Relaxed structures: Hf2NbTi3C6

One point defect at a time was put into Hf2NbTi3C6: C vacancy (next to 2 Hf, 1 Nb and 3 Ti); Ti vacancy (site 2 of 2). The perfect cell has 24 atoms. Its lattice was held, and the atoms relaxed.

Hf2NbTi3C6 (C2/m), relaxed in PBE (GPAW):
{"group": "C2/m", "cell": {"a": 16.442, "b": 3.169, "c": 5.461, "beta": 109.26}, "sites": [["C", "4i", 0.0801, 0, 0.9199], ["C", "4i", 0.0821, 0.5, 0.4081], ["C", "4i", 0.2484, 0.5, 0.261], ["Hf", "4i", 0.1665, 0.5, 0.8322], ["Nb", "2c", 0, 0, 0.5], ["Ti", "2b", 0, 0.5, 0], ["Ti", "4i", 0.1657, 0, 0.3332]]}

A neutral C vacancy (next to 2 Hf, 1 Nb and 3 Ti) in Hf2NbTi3C6 (C2/m), 24-atom cell, relaxed in PBE (GPAW):
23
Lattice="-1.787 -3.1687 5.1605 1.787 -3.1687 -5.1605 8.2208 1.5843 -0.0224" pbc="T T T"
C 5.415 -1.581 -3.833
Ti 3.866 -3.159 -3.472
Nb 0.907 -3.165 -2.485
C 7.589 -3.172 -2.107
C 7.591 0.004 -2.109
Ti 6.107 -1.589 -1.729
C 4.612 -3.178 -1.347
Hf 3.067 -4.76 -0.875
Hf 3.051 -1.577 -0.891
C 1.446 -3.167 -0.42
C 1.443 -0.003 -0.399
Ti 0.05 -4.687 -0.006
Ti 0.054 -1.642 0
C 6.761 -1.584 0.397
Hf 5.164 -3.157 0.856
Hf 5.162 -0.018 0.86
C 3.66 -1.589 1.326
Ti 2.127 -3.184 1.72
C 0.613 -4.768 2.095
C 0.606 -1.569 2.094
Nb 7.304 -1.58 2.568
Ti 4.254 -1.584 3.311
C 2.822 -3.159 3.806

A neutral Ti vacancy (site 2 of 2) in Hf2NbTi3C6 (C2/m), 24-atom cell, relaxed in PBE (GPAW):
23
Lattice="-1.787 -3.1687 5.1605 1.787 -3.1687 -5.1605 8.2208 1.5843 -0.0224" pbc="T T T"
C 8.514 -1.639 -4.75
C 5.384 -1.578 -3.83
Ti 3.884 -3.156 -3.473
Nb 0.894 -3.169 -2.58
C 7.596 -3.168 -2.163
C 7.611 -0.001 -2.122
Ti 6.124 -1.597 -1.71
C 4.624 -3.175 -1.353
Hf 2.984 -4.75 -0.864
Hf 3.064 -1.589 -0.87
C 1.494 -3.114 -0.433
C 1.488 -0.054 -0.435
Ti 0 -1.584 0
C 6.733 -1.53 0.413
Hf 5.237 -3.172 0.842
Hf 5.157 0.005 0.847
C 3.618 -1.59 1.339
Ti 2.106 -3.182 1.689
C 0.625 -4.754 2.141
C 0.609 -1.583 2.099
Nb -0.894 -3.169 2.58
Ti 4.328 -1.571 3.449
C 2.816 -3.163 3.799
